Relaxed structures: K2NiO2

One point defect at a time was put into strained K2NiO2: O vacancy; K vacancy; Cu interstitial. The perfect cell has 25 atoms. Its lattice was held, and the atoms relaxed.

A neutral K vacancy in K2NiO2 (I4/mmm), under -1% of biaxial strain in the (001) plane, 25-atom cell, spin-polarized, relaxed in PBEsol (VASP):
{"group": "I4", "cell": {"a": 8.674, "c": 12.694}, "sites": [["K", "2a", 0, 0, 0.1608], ["K", "8c", 0.1002, 0.7096, 0.6379], ["K", "8c", 0.1151, 0.7014, 0.9557], ["Ni", "2a", 0, 0, 0.8125], ["Ni", "8c", 0.0981, 0.6784, 0.298], ["O", "2a", 0, 0, 0.6809], ["O", "2a", 0, 0, 0.9448], ["O", "8c", 0.0981, 0.6951, 0.166], ["O", "8c", 0.1037, 0.6728, 0.4294]]}

A neutral Cu interstitial in K2NiO2 (I4/mmm), under -1% of biaxial strain in the (001) plane, 25-atom cell, spin-polarized, relaxed in PBEsol (VASP):
26
Lattice="3.879 -7.758 0 7.758 3.879 0 1.9395 5.8185 6.3472" pbc="T T T"
Ni 3.879 -3.954 0.047
Ni 7.794 -3.953 0.105
Ni 7.722 -0.075 0.105
O 3.916 -0.113 1.615
O 7.721 3.843 1.615
O 3.879 -3.954 1.73
O 7.766 -4.093 1.795
O 7.75 0.065 1.795
K 5.818 1.865 1.838
K 5.897 -2.082 1.851
K 9.619 -1.946 1.851
K 1.929 1.809 1.981
K 9.708 1.921 1.981
K 4.426 -0.15 4.117
K 7.211 3.88 4.117
K 11.637 -0.075 4.414
K 7.828 0.019 4.427
K 3.809 3.711 4.427
O 5.923 -2.126 4.601
O 5.714 5.856 4.601
O 5.818 1.865 4.705
O 9.777 2.008 4.7
O 9.618 5.601 4.7
Cu 9.697 3.804 5.142
Ni 1.985 5.709 6.284
Ni 5.773 5.779 6.284
